Relaxed structures: Ti7Nb3

Films of Ti7Nb3 were cut with (010), (100) or (110) faces. Each has the bulk's composition, and bare surfaces. Indices refer to the conventional cell of the ordered crystal (C2/m). The in-plane lattice was held at the bulk's, and all atoms relaxed.

The (010) surface of Ti7Nb3 (C2/m), 9.2 Å film, relaxed in PBEsol:
40
Lattice="13.0553 -0.0102 0 -0.6679 5.5854 0 0 0 19.8918" pbc="T T F"
Ti 3.979 0.449 6.544
Ti 8.408 5.126 6.544
Ti 1.27 1.199 6.649
Ti 11.4 1.586 6.643
Ti 6.194 2.788 6.555
Ti 0.987 3.989 6.643
Ti 11.118 4.377 6.649
Nb 6.528 -0.005 6.702
Nb 8.778 2.347 6.697
Nb 3.609 3.229 6.697
Nb -0.334 2.793 8.615
Ti 0 0 8.697
Nb 10.362 0.437 8.744
Ti 5.018 1.7 8.744
Ti 7.369 3.875 8.744
Nb 2.025 5.139 8.744
Ti 2.323 2.341 8.847
Ti 10.064 3.234 8.847
Ti 7.706 1.1 8.885
Ti 4.681 4.476 8.885
Ti 3.871 0.447 11.045
Ti 11.543 1.678 11.007
Ti 0.845 3.897 11.007
Ti 8.517 5.129 11.045
Ti 1.176 1.087 11.147
Nb 8.887 2.341 11.148
Nb 3.501 3.234 11.148
Ti 11.212 4.488 11.147
Ti 6.194 2.788 11.195
Nb 6.528 -0.005 11.276
Nb 10.471 0.431 13.195
Ti 7.849 1.191 13.248
Ti 4.924 1.589 13.243
Nb -0.334 2.793 13.19
Ti 7.463 3.986 13.243
Ti 4.539 4.384 13.248
Nb 1.917 5.144 13.195
Ti 0 0 13.337
Ti 2.214 2.339 13.348
Ti 10.173 3.237 13.348

The (100) surface of Ti7Nb3 (C2/m), 13.0 Å film, relaxed in PBEsol:
20
Lattice="4.5935 0 0 0 5.6252 0 0 0 24.7571" pbc="T T F"
Ti 2.297 0.224 6.737
Nb 2.297 2.956 6.776
Ti 0 1.358 7.76
Ti 0 4.066 7.869
Ti 2.297 2.067 9.145
Nb 2.297 4.893 9.082
Ti 0 0.212 10.425
Ti 0 2.994 10.526
Ti 2.297 4.184 11.638
Nb 2.297 1.342 11.694
Ti 0 1.944 13.119
Nb 0 4.786 13.063
Ti 2.297 3.135 14.231
Ti 2.297 0.291 14.332
Ti 0 4.061 15.612
Nb 0 1.235 15.675
Ti 2.297 2.063 16.888
Ti 2.297 4.77 16.997
Ti 0 0.279 18.02
Nb 0 3.173 17.981

The (110) surface of Ti7Nb3 (C2/m), 13.0 Å film, relaxed in PBEsol:
30
Lattice="5.6252 0.0042 0 -2.0376 6.8743 0 0 0 25.1243" pbc="T T F"
Ti -1.07 6.188 6.783
Ti 1.648 6.522 6.775
Ti 3.57 3.843 7.387
Nb 0.734 4.063 7.402
Ti -0.044 1.531 8.275
Nb 2.772 1.591 8.386
Nb 2.774 5.99 8.984
Ti -0.003 6.01 9.156
Ti -0.918 3.522 9.889
Ti 1.84 3.656 9.914
Ti 3.919 1.068 10.902
Ti 1.116 1.151 10.886
Ti 3.53 5.493 11.597
Nb 0.682 5.588 11.704
Ti 0.002 3.071 12.562
Nb 2.815 3.073 12.562
Nb 4.948 0.557 13.42
Ti 2.1 0.653 13.527
Ti -1.111 4.99 14.239
Ti 1.71 5.077 14.222
Ti 3.789 2.489 15.211
Ti 0.923 2.619 15.235
Ti 0.008 0.131 15.968
Nb 2.856 0.156 16.14
Nb 2.858 4.555 16.738
Ti 0.048 4.61 16.85
Nb 4.896 2.082 17.722
Ti 2.06 2.302 17.738
Ti 1.944 6.498 18.35
Ti -0.963 6.828 18.341
